Crystal record: EuRuC2 (Cmcm)

The starting structure is that of YOsB2 (Pnma), with Y replaced by Eu, B replaced by C, and Os replaced by Ru.

Method
VASP relaxed the atoms and the lattice in PBE+U, with PBE PAW potentials (C, Ru_pv, Eu), a 520 eV cutoff, Gaussian smearing of 0.1 eV, U = 6 eV on Eu f and 3×6×4 k-points along the computed cell's own vectors. The spins are collinear and spin–orbit coupling is left out, so no moment has an orbital part. An atom's moment is the part within a sphere round it, so the atoms' moments needn't add up to the cell's. In a test, a search of spin orders like the one below ended with antiparallel spins for three in four known antiferromagnets, and with parallel ones for seven in eight ferromagnets.

Computing times, on virtual CPUs of a shared Intel Xeon server
Method | k-points | Work | Runs | Total CPU time
PBE+U (VASP) | 3×6×4 | 1 cell of 16 atoms, relaxed | 6 | 28 h
A total includes any relaxation, mostly from another method's geometry, and further runs for band edges, spin states, other properties or references, whose cells and meshes can differ.

The atoms moved far, or the cell changed much in shape, as it relaxed. So its bonds may not be those of the starting structure. The PBE+U formation energy is against the pure elements, each relaxed by the same method, and has no fitted corrections. In a test on known compounds, such values lay typically 0.05 eV per atom from measured enthalpies, and over 0.18 in one case of ten.

Structure
The crystal is orthorhombic (Cmcm). Its 16-atom cell in JSON:
{"lattice_angstrom": [[8.6319, 0.0, 0.0], [0.0, 4.7442, 0.0], [0.0, 0.0, 6.0236]], "species": ["C", "C", "C", "C", "C", "C", "C", "C", "Ru", "Ru", "Ru", "Ru", "Eu", "Eu", "Eu", "Eu"], "fractional": [[0.25, 0.1024, 0.5323], [0.75, 0.3976, 0.9677], [0.75, 0.6024, 0.4677], [0.25, 0.8976, 0.0323], [0.75, 0.8976, 0.4677], [0.25, 0.6024, 0.0323], [0.25, 0.3976, 0.5323], [0.75, 0.1024, 0.9677], [0.25, 0.25, 0.8597], [0.75, 0.25, 0.6403], [0.75, 0.75, 0.1403], [0.25, 0.75, 0.3597], [0.0, 0.25, 0.25], [0.5, 0.25, 0.25], [0.0, 0.75, 0.75], [0.5, 0.75, 0.75]]}

Spin moments in μB, in the same order of atoms:
PBE+U: −0.01 −0.01 −0.01 −0.01 −0.01 −0.01 −0.01 −0.01 −0.03 −0.03 −0.03 −0.03 6.68 6.68 6.68 6.68

Results
Property | Method and value
Net spin moment of the 16-atom cell | PBE+U gives 27.93 μB
Formation energy | PBE+U gives 0.054 eV/atom
Volume | PBE+U gives 15.42 Å³ per atom

In PBE+U the state given has parallel spins, and no gap or one of under 0.1 eV. Its spins started with sizes of 7 μB on Eu. The crystal was first relaxed from a start with parallel spins, and two other patterns of signs were then tried at that geometry. The first state is the one given. The nearest other had antiparallel spins that cancel, and lay within 1 meV per atom of Eu of it, above or below. So small a difference leaves the true order open. The relaxation kept the symmetry of the atoms and their starting spins. Any distortions of under 0.02 Å were then averaged out. The crystal started in the space group Pnma and ended in Cmcm.

As the formation energy is positive, the crystal is unstable against its elements in this method.